Relaxed structures: SiS2

A uniaxial stress strained SiS2 along [11-20]. Positive strain is tensile. The atoms and the rest of the lattice relaxed, so that the only stress is the imposed one.

SiS2 (P-3m1), relaxed in optB88-vdW (VASP):
{"group": "P-3m1", "cell": {"a": 3.311, "c": 5.854}, "sites": [["S", "2d", "1/3", "2/3", 0.2268], ["Si", "1a", 0, 0, 0]]}

SiS2 (P-3m1), -1% uniaxial strain along [11-20], relaxed in HSE06+D3 (VASP):
{"group": "C2/m", "cell": {"a": 5.653, "b": 3.225, "c": 5.976, "beta": 90.01}, "sites": [["S", "4i", 0.1665, 0.5, 0.2185], ["Si", "2a", 0, 0, 0]]}

SiS2 (P-3m1), -1% uniaxial strain along [11-20], relaxed in rVV10 (our DFT code):
{"group": "C2/m", "cell": {"a": 5.774, "b": 3.293, "c": 5.853, "beta": 90.07}, "sites": [["S", "4i", 0.1664, 0.5, 0.2277], ["Si", "2a", 0, 0, 0]]}

SiS2 (P-3m1), -1% uniaxial strain along [11-20], relaxed in r2SCAN+D3(BJ) (our DFT code):
{"group": "C2/m", "cell": {"a": 5.683, "b": 3.242, "c": 5.859, "beta": 90.0}, "sites": [["S", "4i", 0.1664, 0.5, 0.2243], ["Si", "2a", 0, 0, 0]]}

SiS2 (P-3m1), -1% uniaxial strain along [11-20], relaxed in BEEF-vdW (VASP):
{"group": "C2/m", "cell": {"a": 5.727, "b": 3.266, "c": 6.25, "beta": 90.02}, "sites": [["S", "4i", 0.1663, 0.5, 0.2115], ["Si", "2a", 0, 0, 0]]}

SiS2 (P-3m1), -1% uniaxial strain along [11-20], relaxed in optB88-vdW (VASP):
{"group": "C2/m", "cell": {"a": 5.746, "b": 3.278, "c": 5.865, "beta": 90.03}, "sites": [["S", "4i", 0.1664, 0.5, 0.2268], ["Si", "2a", 0, 0, 0]]}

SiS2 (P-3m1), -1% uniaxial strain along [11-20], relaxed in PBEsol+D3(BJ) (SIESTA):
{"group": "C2/m", "cell": {"a": 5.642, "b": 3.22, "c": 5.558, "beta": 90.03}, "sites": [["S", "4i", 0.1666, 0.5, 0.7598], ["Si", "2a", 0, 0, 0]]}

SiS2 (P-3m1), -0.5% uniaxial strain along [11-20], relaxed in HSE06+D3 (VASP):
{"group": "C2/m", "cell": {"a": 5.648, "b": 3.241, "c": 5.971, "beta": 90.03}, "sites": [["S", "4i", 0.1667, 0.5, 0.2184], ["Si", "2a", 0, 0, 0]]}

SiS2 (P-3m1), -0.5% uniaxial strain along [11-20], relaxed in rVV10 (our DFT code):
{"group": "C2/m", "cell": {"a": 5.768, "b": 3.31, "c": 5.848, "beta": 90.04}, "sites": [["S", "4i", 0.1665, 0.5, 0.2277], ["Si", "2a", 0, 0, 0]]}

SiS2 (P-3m1), -0.5% uniaxial strain along [11-20], relaxed in BEEF-vdW (VASP):
{"group": "C2/m", "cell": {"a": 5.721, "b": 3.283, "c": 6.247, "beta": 90.07}, "sites": [["S", "4i", 0.1662, 0.5, 0.7886], ["Si", "2a", 0, 0, 0]]}

SiS2 (P-3m1), -0.5% uniaxial strain along [11-20], relaxed in optB88-vdW (VASP):
{"group": "C2/m", "cell": {"a": 5.74, "b": 3.294, "c": 5.859, "beta": 90.01}, "sites": [["S", "4i", 0.1665, 0.5, 0.2268], ["Si", "2a", 0, 0, 0]]}

SiS2 (P-3m1), -0.5% uniaxial strain along [11-20], relaxed in PBEsol+D3(BJ) (SIESTA):
{"group": "C2/m", "cell": {"a": 5.638, "b": 3.236, "c": 5.553, "beta": 90.02}, "sites": [["S", "4i", 0.1667, 0.5, 0.7599], ["Si", "2a", 0, 0, 0]]}

SiS2 (P-3m1), +0.5% uniaxial strain along [11-20], relaxed in HSE06+D3 (VASP):
{"group": "C2/m", "cell": {"a": 5.636, "b": 3.274, "c": 5.964, "beta": 90.0}, "sites": [["S", "4i", 0.1668, 0.5, 0.2182], ["Si", "2a", 0, 0, 0]]}

SiS2 (P-3m1), +0.5% uniaxial strain along [11-20], relaxed in rVV10 (our DFT code):
{"group": "C2/m", "cell": {"a": 5.755, "b": 3.343, "c": 5.837, "beta": 90.02}, "sites": [["S", "4i", 0.1668, 0.5, 0.7723], ["Si", "2a", 0, 0, 0]]}

SiS2 (P-3m1), +0.5% uniaxial strain along [11-20], relaxed in BEEF-vdW (VASP):
{"group": "C2/m", "cell": {"a": 5.709, "b": 3.316, "c": 6.238, "beta": 90.04}, "sites": [["S", "4i", 0.1667, 0.5, 0.7888], ["Si", "2a", 0, 0, 0]]}

SiS2 (P-3m1), +0.5% uniaxial strain along [11-20], relaxed in optB88-vdW (VASP):
{"group": "C2/m", "cell": {"a": 5.728, "b": 3.327, "c": 5.848, "beta": 90.01}, "sites": [["S", "4i", 0.1668, 0.5, 0.7732], ["Si", "2a", 0, 0, 0]]}

SiS2 (P-3m1), +0.5% uniaxial strain along [11-20], relaxed in PBEsol+D3(BJ) (SIESTA):
{"group": "C2/m", "cell": {"a": 5.628, "b": 3.268, "c": 5.542, "beta": 90.01}, "sites": [["S", "4i", 0.1667, 0.5, 0.24], ["Si", "2a", 0, 0, 0]]}

SiS2 (P-3m1), +1% uniaxial strain along [11-20], relaxed in HSE06+D3 (VASP):
{"group": "C2/m", "cell": {"a": 5.63, "b": 3.29, "c": 5.96, "beta": 90.02}, "sites": [["S", "4i", 0.1669, 0.5, 0.7819], ["Si", "2a", 0, 0, 0]]}

SiS2 (P-3m1), +1% uniaxial strain along [11-20], relaxed in rVV10 (our DFT code):
{"group": "C2/m", "cell": {"a": 5.748, "b": 3.36, "c": 5.831, "beta": 90.06}, "sites": [["S", "4i", 0.167, 0.5, 0.7723], ["Si", "2a", 0, 0, 0]]}

SiS2 (P-3m1), +1% uniaxial strain along [11-20], relaxed in BEEF-vdW (VASP):
{"group": "C2/m", "cell": {"a": 5.703, "b": 3.332, "c": 6.234, "beta": 90.04}, "sites": [["S", "4i", 0.167, 0.5, 0.7888], ["Si", "2a", 0, 0, 0]]}

SiS2 (P-3m1), +1% uniaxial strain along [11-20], relaxed in optB88-vdW (VASP):
{"group": "C2/m", "cell": {"a": 5.722, "b": 3.344, "c": 5.842, "beta": 90.03}, "sites": [["S", "4i", 0.167, 0.5, 0.7732], ["Si", "2a", 0, 0, 0]]}

SiS2 (P-3m1), +1% uniaxial strain along [11-20], relaxed in PBEsol+D3(BJ) (SIESTA):
{"group": "C2/m", "cell": {"a": 5.623, "b": 3.285, "c": 5.536, "beta": 90.02}, "sites": [["S", "4i", 0.1667, 0.5, 0.24], ["Si", "2a", 0, 0, 0]]}

SiS2 (P-3m1), +1% uniaxial strain along [11-20], other dimensions held, relaxed in HSE06+D3 (VASP):
{"group": "C2/m", "cell": {"a": 5.642, "b": 3.29, "c": 5.969, "beta": 90.0}, "sites": [["S", "4i", 0.1669, 0.5, 0.2177], ["Si", "2a", 0, 0, 0]]}

SiS2 (P-3m1), +1% uniaxial strain along [11-20], other dimensions held, relaxed in rVV10 (our DFT code):
{"group": "C2/m", "cell": {"a": 5.762, "b": 3.36, "c": 5.841, "beta": 90.0}, "sites": [["S", "4i", 0.1671, 0.5, 0.2272], ["Si", "2a", 0, 0, 0]]}

SiS2 (P-3m1), +1% uniaxial strain along [11-20], other dimensions held, relaxed in BEEF-vdW (VASP):
{"group": "C2/m", "cell": {"a": 5.715, "b": 3.332, "c": 6.242, "beta": 90.0}, "sites": [["S", "4i", 0.1671, 0.5, 0.2108], ["Si", "2a", 0, 0, 0]]}

SiS2 (P-3m1), +1% uniaxial strain along [11-20], other dimensions held, relaxed in optB88-vdW (VASP):
{"group": "C2/m", "cell": {"a": 5.734, "b": 3.344, "c": 5.854, "beta": 90.0}, "sites": [["S", "4i", 0.1671, 0.5, 0.2262], ["Si", "2a", 0, 0, 0]]}

SiS2 (P-3m1), +1% uniaxial strain along [11-20], other dimensions held, relaxed in PBEsol+D3(BJ) (SIESTA):
{"group": "C2/m", "cell": {"a": 5.633, "b": 3.285, "c": 5.547, "beta": 90.0}, "sites": [["S", "4i", 0.1666, 0.5, 0.2395], ["Si", "2a", 0, 0, 0]]}
